Relaxed structures: SnGe

Biaxial strain was applied to SnGe in the (001) plane. Positive strain is tensile. Indices refer to the conventional cell of the ordered crystal (I-4m2). The atoms and the rest of the lattice relaxed, so that the only stress is the imposed one.

SnGe (I-4m2), +0.8% biaxial strain in the (001) plane, relaxed in r2SCAN (VASP):
{"group": "I-4m2", "cell": {"a": 4.362, "c": 18.361}, "sites": [["Ge", "2a", 0, 0, 0], ["Ge", "4f", 0, 0.5, 0.0724], ["Sn", "2d", 0, 0.5, 0.75], ["Sn", "4e", 0, 0, 0.3446]]}

SnGe (I-4m2), +0.8% biaxial strain in the (001) plane, relaxed in PBEsol (VASP):
{"group": "I-4m2", "cell": {"a": 4.35, "c": 18.285}, "sites": [["Ge", "2a", 0, 0, 0], ["Ge", "4f", 0, 0.5, 0.0721], ["Sn", "2d", 0, 0.5, 0.75], ["Sn", "4e", 0, 0, 0.3448]]}

SnGe (I-4m2), +1.6% biaxial strain in the (001) plane, relaxed in r2SCAN (VASP):
{"group": "I-4m2", "cell": {"a": 4.396, "c": 18.231}, "sites": [["Ge", "2a", 0, 0, 0], ["Ge", "4f", 0, 0.5, 0.0724], ["Sn", "2d", 0, 0.5, 0.75], ["Sn", "4e", 0, 0, 0.3446]]}

SnGe (I-4m2), +1.6% biaxial strain in the (001) plane, relaxed in PBEsol (VASP):
{"group": "I-4m2", "cell": {"a": 4.385, "c": 18.139}, "sites": [["Ge", "2d", 0, 0.5, 0.75], ["Ge", "4e", 0, 0, 0.1779], ["Sn", "2b", 0, 0, 0.5], ["Sn", "4f", 0, 0.5, 0.0948]]}

SnGe (I-4m2), +2.4% biaxial strain in the (001) plane, relaxed in r2SCAN (VASP):
{"group": "I-4m2", "cell": {"a": 4.431, "c": 18.1}, "sites": [["Ge", "2a", 0, 0, 0], ["Ge", "4f", 0, 0.5, 0.0724], ["Sn", "2d", 0, 0.5, 0.75], ["Sn", "4e", 0, 0, 0.3446]]}

SnGe (I-4m2), +2.4% biaxial strain in the (001) plane, relaxed in PBEsol (VASP):
{"group": "I-4m2", "cell": {"a": 4.42, "c": 17.989}, "sites": [["Ge", "2d", 0, 0.5, 0.75], ["Ge", "4e", 0, 0, 0.178], ["Sn", "2b", 0, 0, 0.5], ["Sn", "4f", 0, 0.5, 0.0949]]}

SnGe (I-4m2), +2.4% biaxial strain in the (001) plane, other dimensions held, relaxed in r2SCAN (VASP):
{"group": "I-4m2", "cell": {"a": 4.431, "c": 18.491}, "sites": [["Ge", "2a", 0, 0, 0], ["Ge", "4f", 0, 0.5, 0.0727], ["Sn", "2d", 0, 0.5, 0.75], ["Sn", "4e", 0, 0, 0.3444]]}

SnGe (I-4m2), +2.4% biaxial strain in the (001) plane, other dimensions held, relaxed in PBEsol (VASP):
{"group": "I-4m2", "cell": {"a": 4.42, "c": 18.427}, "sites": [["Ge", "2a", 0, 0, 0], ["Ge", "4f", 0, 0.5, 0.0724], ["Sn", "2d", 0, 0.5, 0.75], ["Sn", "4e", 0, 0, 0.3446]]}
